Relaxed structures: Pb2ZrSnO6

A uniaxial stress strained Pb2ZrSnO6 along [100]. Positive strain is tensile. Indices refer to the conventional cell of the ordered crystal (Pmm2). The atoms and the rest of the lattice relaxed, so that the only stress is the imposed one.

Pb2ZrSnO6 (Pmm2), unstable to distortion according to a learned potential, relaxed in r2SCAN (VASP):
{"group": "Pmm2", "cell": {"a": 4.137, "b": 5.822, "c": 5.913}, "sites": [["O", "1a", 0, 0, 0.5516], ["O", "1b", 0, 0.5, 0.0571], ["O", "2h", 0.5, 0.2373, 0.7933], ["O", "2h", 0.5, 0.2656, 0.2876], ["Pb", "1a", 0, 0, 0.9571], ["Pb", "1b", 0, 0.5, 0.4588], ["Sn", "1d", 0.5, 0.5, 0.0162], ["Zr", "1c", 0.5, 0, 0.5114]]}

Pb2ZrSnO6 (Pmm2), -1.5% uniaxial strain along [100], relaxed in r2SCAN (VASP):
{"group": "Pmm2", "cell": {"a": 4.075, "b": 5.848, "c": 5.936}, "sites": [["O", "1a", 0, 0, 0.5544], ["O", "1b", 0, 0.5, 0.0586], ["O", "2h", 0.5, 0.2373, 0.7929], ["O", "2h", 0.5, 0.2657, 0.2873], ["Pb", "1a", 0, 0, 0.9574], ["Pb", "1b", 0, 0.5, 0.4599], ["Sn", "1d", 0.5, 0.5, 0.0145], ["Zr", "1c", 0.5, 0, 0.5088]]}

Pb2ZrSnO6 (Pmm2), -1.5% uniaxial strain along [100], relaxed in PBE (VASP):
{"group": "Pmm2", "cell": {"a": 4.114, "b": 5.891, "c": 6.003}, "sites": [["O", "1a", 0, 0, 0.5522], ["O", "1b", 0, 0.5, 0.0606], ["O", "2h", 0.5, 0.2369, 0.7928], ["O", "2h", 0.5, 0.2643, 0.2889], ["Pb", "1a", 0, 0, 0.9552], ["Pb", "1b", 0, 0.5, 0.459], ["Sn", "1d", 0.5, 0.5, 0.0147], ["Zr", "1c", 0.5, 0, 0.509]]}

Pb2ZrSnO6 (Pmm2), -0.75% uniaxial strain along [100], relaxed in r2SCAN (VASP):
{"group": "Pmm2", "cell": {"a": 4.106, "b": 5.834, "c": 5.924}, "sites": [["O", "1a", 0, 0, 0.5528], ["O", "1b", 0, 0.5, 0.0578], ["O", "2h", 0.5, 0.2373, 0.7931], ["O", "2h", 0.5, 0.2656, 0.2874], ["Pb", "1a", 0, 0, 0.9573], ["Pb", "1b", 0, 0.5, 0.4594], ["Sn", "1d", 0.5, 0.5, 0.0154], ["Zr", "1c", 0.5, 0, 0.5102]]}

Pb2ZrSnO6 (Pmm2), -0.75% uniaxial strain along [100], relaxed in PBE (VASP):
{"group": "Pmm2", "cell": {"a": 4.146, "b": 5.878, "c": 5.99}, "sites": [["O", "1a", 0, 0, 0.5508], ["O", "1b", 0, 0.5, 0.0596], ["O", "2h", 0.5, 0.2368, 0.793], ["O", "2h", 0.5, 0.2643, 0.289], ["Pb", "1a", 0, 0, 0.9551], ["Pb", "1b", 0, 0.5, 0.4585], ["Sn", "1d", 0.5, 0.5, 0.0156], ["Zr", "1c", 0.5, 0, 0.5104]]}

Pb2ZrSnO6 (Pmm2), +0.75% uniaxial strain along [100], relaxed in r2SCAN (VASP):
{"group": "Pmm2", "cell": {"a": 4.168, "b": 5.809, "c": 5.903}, "sites": [["O", "1a", 0, 0, 0.5505], ["O", "1b", 0, 0.5, 0.0565], ["O", "2h", 0.5, 0.2373, 0.7935], ["O", "2h", 0.5, 0.2656, 0.2878], ["Pb", "1a", 0, 0, 0.9568], ["Pb", "1b", 0, 0.5, 0.4583], ["Sn", "1d", 0.5, 0.5, 0.0169], ["Zr", "1c", 0.5, 0, 0.5124]]}

Pb2ZrSnO6 (Pmm2), +0.75% uniaxial strain along [100], relaxed in PBE (VASP):
{"group": "Pmm2", "cell": {"a": 4.208, "b": 5.852, "c": 5.968}, "sites": [["O", "1a", 0, 0, 0.5487], ["O", "1b", 0, 0.5, 0.058], ["O", "2h", 0.5, 0.2367, 0.7934], ["O", "2h", 0.5, 0.2643, 0.2894], ["Pb", "1a", 0, 0, 0.9545], ["Pb", "1b", 0, 0.5, 0.4574], ["Sn", "1d", 0.5, 0.5, 0.0172], ["Zr", "1c", 0.5, 0, 0.5127]]}

Pb2ZrSnO6 (Pmm2), +1.5% uniaxial strain along [100], relaxed in r2SCAN (VASP):
{"group": "Pmm2", "cell": {"a": 4.199, "b": 5.797, "c": 5.893}, "sites": [["O", "1a", 0, 0, 0.5496], ["O", "1b", 0, 0.5, 0.0561], ["O", "2h", 0.5, 0.2373, 0.7937], ["O", "2h", 0.5, 0.2655, 0.2879], ["Pb", "1a", 0, 0, 0.9565], ["Pb", "1b", 0, 0.5, 0.4577], ["Sn", "1d", 0.5, 0.5, 0.0176], ["Zr", "1c", 0.5, 0, 0.5133]]}

Pb2ZrSnO6 (Pmm2), +1.5% uniaxial strain along [100], relaxed in PBE (VASP):
{"group": "Pmm2", "cell": {"a": 4.24, "b": 5.839, "c": 5.958}, "sites": [["O", "1a", 0, 0, 0.5479], ["O", "1b", 0, 0.5, 0.0574], ["O", "2h", 0.5, 0.2367, 0.7935], ["O", "2h", 0.5, 0.2643, 0.2896], ["Pb", "1a", 0, 0, 0.9541], ["Pb", "1b", 0, 0.5, 0.4569], ["Sn", "1d", 0.5, 0.5, 0.0179], ["Zr", "1c", 0.5, 0, 0.5136]]}

Pb2ZrSnO6 (Pmm2), +1.5% uniaxial strain along [100], other dimensions held, relaxed in r2SCAN (VASP):
{"group": "Pmm2", "cell": {"a": 4.199, "b": 5.822, "c": 5.913}, "sites": [["O", "1a", 0, 0, 0.5501], ["O", "1b", 0, 0.5, 0.0566], ["O", "2h", 0.5, 0.2371, 0.7942], ["O", "2h", 0.5, 0.2656, 0.2884], ["Pb", "1a", 0, 0, 0.9551], ["Pb", "1b", 0, 0.5, 0.4564], ["Sn", "1d", 0.5, 0.5, 0.0174], ["Zr", "1c", 0.5, 0, 0.513]]}

Pb2ZrSnO6 (Pmm2), +1.5% uniaxial strain along [100], other dimensions held, relaxed in PBE (VASP):
{"group": "Pmm2", "cell": {"a": 4.24, "b": 5.864, "c": 5.979}, "sites": [["O", "1a", 0, 0, 0.5483], ["O", "1b", 0, 0.5, 0.0581], ["O", "2h", 0.5, 0.2365, 0.7941], ["O", "2h", 0.5, 0.2644, 0.2902], ["Pb", "1a", 0, 0, 0.9526], ["Pb", "1b", 0, 0.5, 0.4555], ["Sn", "1d", 0.5, 0.5, 0.0177], ["Zr", "1c", 0.5, 0, 0.5131]]}
